Relaxed structures: MgIr2

Films of MgIr2 with (10-10) faces were cut to different thicknesses. Each has the bulk's composition, and bare surfaces. The in-plane lattice was held at the bulk's, and all atoms relaxed.

MgIr2 (P63/mmc), relaxed in r2SCAN:
{"group": "P6_3/mmc", "cell": {"a": 5.164, "c": 8.397}, "sites": [["Ir", "2a", 0, 0, 0], ["Ir", "6h", 0.1719, 0.3437, 0.75], ["Mg", "4f", "1/3", "2/3", 0.0694]]}

MgIr2 (P63/mmc), relaxed in PBEsol:
{"group": "P6_3/mmc", "cell": {"a": 5.153, "c": 8.363}, "sites": [["Ir", "2a", 0, 0, 0], ["Ir", "6h", 0.1717, 0.3434, 0.75], ["Mg", "4f", "1/3", "2/3", 0.069]]}

The (10-10) surface of MgIr2 (P63/mmc), 4.5 Å film, relaxed in r2SCAN:
12
Lattice="5.1637 0 0 0 8.3963 0 0 0 16.0659" pbc="T T F"
Ir 2.582 2.099 6.525
Mg 0 0.528 6.661
Mg 0 3.67 6.661
Ir 1.197 6.297 7.385
Ir 3.966 6.297 7.385
Ir 2.582 0 8.033
Ir 2.582 4.198 8.033
Ir 1.197 2.099 8.68
Ir 3.966 2.099 8.68
Mg 0 4.726 9.405
Mg 0 7.868 9.405
Ir 2.582 6.297 9.541

The (10-10) surface of MgIr2 (P63/mmc), 4.5 Å film, relaxed in PBEsol:
12
Lattice="5.1529 0 0 0 8.3631 0 0 0 16.0659" pbc="T T F"
Ir 2.576 2.091 6.533
Mg 0 0.523 6.659
Mg 0 3.659 6.659
Ir 1.199 6.272 7.383
Ir 3.954 6.272 7.383
Ir 2.576 0 8.033
Ir 2.576 4.182 8.033
Ir 1.199 2.091 8.683
Ir 3.954 2.091 8.683
Mg 0 4.704 9.407
Mg 0 7.84 9.407
Ir 2.576 6.272 9.533

The (10-10) surface of MgIr2 (P63/mmc), 8.9 Å film, relaxed in r2SCAN:
24
Lattice="5.1637 0 0 0 8.3963 0 0 0 20.5289" pbc="T T F"
Ir 2.582 2.099 6.475
Mg 0 0.515 6.805
Mg 0 3.683 6.805
Ir 1.213 6.297 7.371
Ir 3.951 6.297 7.371
Ir 2.582 0.018 7.973
Ir 2.582 4.18 7.973
Ir 1.278 2.099 8.807
Ir 3.886 2.099 8.807
Mg 0 4.8 9.58
Ir 2.582 6.297 9.585
Mg 0 7.795 9.58
Mg 2.582 0.601 10.949
Ir 0 2.099 10.944
Mg 2.582 3.597 10.949
Ir 1.304 6.297 11.722
Ir 3.86 6.297 11.722
Ir 0 4.216 12.556
Ir 0 8.378 12.556
Ir 1.369 2.099 13.158
Ir 3.795 2.099 13.158
Mg 2.582 4.713 13.724
Mg 2.582 7.881 13.724
Ir 0 6.297 14.054

The (10-10) surface of MgIr2 (P63/mmc), 8.9 Å film, relaxed in PBEsol:
24
Lattice="5.1529 0 0 0 8.3631 0 0 0 20.5289" pbc="T T F"
Ir 2.576 2.091 6.495
Mg 0 0.509 6.802
Mg 0 3.672 6.802
Ir 1.214 6.272 7.368
Ir 3.939 6.272 7.368
Ir 2.576 0.015 7.991
Ir 2.576 4.167 7.991
Ir 1.275 2.091 8.81
Ir 3.878 2.091 8.81
Mg 0 4.775 9.578
Ir 2.576 6.272 9.581
Mg 0 7.769 9.578
Ir 0 2.091 10.948
Mg 2.576 0.594 10.951
Mg 2.576 3.588 10.951
Ir 1.301 6.272 11.718
Ir 3.852 6.272 11.718
Ir 0 4.196 12.538
Ir 0 8.348 12.538
Ir 1.362 2.091 13.161
Ir 3.791 2.091 13.161
Mg 2.576 4.691 13.727
Mg 2.576 7.854 13.727
Ir 0 6.272 14.034

The (10-10) surface of MgIr2 (P63/mmc), 13.4 Å film, relaxed in r2SCAN:
36
Lattice="5.1637 0 0 0 8.3963 0 0 0 24.9919" pbc="T T F"
Ir 2.582 2.099 6.488
Mg 0 0.503 6.788
Mg 0 3.695 6.788
Ir 1.215 6.297 7.329
Ir 3.949 6.297 7.329
Ir 2.582 0.006 8.059
Ir 2.582 4.192 8.059
Ir 1.27 2.099 8.786
Ir 3.894 2.099 8.786
Ir 2.582 6.297 9.546
Mg 0 4.805 9.58
Mg 0 7.789 9.58
Ir 0 2.099 10.931
Mg 2.582 0.582 11.024
Mg 2.582 3.616 11.024
Ir 1.324 6.297 11.716
Ir 3.84 6.297 11.716
Ir 0 0 12.496
Ir 0 4.198 12.496
Ir 1.324 2.099 13.276
Ir 3.84 2.099 13.276
Mg 2.582 4.78 13.968
Mg 2.582 7.814 13.968
Ir 0 6.297 14.061
Mg 0 0.607 15.412
Ir 2.582 2.099 15.446
Mg 0 3.591 15.412
Ir 1.27 6.297 16.206
Ir 3.894 6.297 16.206
Ir 2.582 4.204 16.933
Ir 2.582 8.39 16.933
Ir 1.215 2.099 17.663
Ir 3.949 2.099 17.663
Mg 0 4.702 18.204
Mg 0 7.893 18.204
Ir 2.582 6.297 18.504

The (10-10) surface of MgIr2 (P63/mmc), 13.4 Å film, relaxed in PBEsol:
36
Lattice="5.1529 0 0 0 8.3631 0 0 0 24.9919" pbc="T T F"
Ir 2.576 2.091 6.507
Mg 0 0.498 6.789
Mg 0 3.683 6.789
Ir 1.217 6.272 7.335
Ir 3.936 6.272 7.335
Ir 2.576 0.004 8.07
Ir 2.576 4.177 8.07
Ir 1.267 2.091 8.792
Ir 3.885 2.091 8.792
Mg 0 4.78 9.583
Ir 2.576 6.272 9.553
Mg 0 7.765 9.583
Ir 0 2.091 10.937
Mg 2.576 0.578 11.028
Mg 2.576 3.604 11.028
Ir 1.319 6.272 11.718
Ir 3.834 6.272 11.718
Ir 0 0 12.496
Ir 0 4.182 12.496
Ir 1.319 2.091 13.274
Ir 3.834 2.091 13.274
Mg 2.576 4.76 13.964
Mg 2.576 7.785 13.964
Ir 0 6.272 14.055
Mg 0 0.598 15.409
Ir 2.576 2.091 15.439
Mg 0 3.583 15.409
Ir 1.267 6.272 16.2
Ir 3.885 6.272 16.2
Ir 2.576 4.186 16.922
Ir 2.576 8.359 16.922
Ir 1.217 2.091 17.657
Ir 3.936 2.091 17.657
Mg 0 4.68 18.203
Mg 0 7.865 18.203
Ir 2.576 6.272 18.485
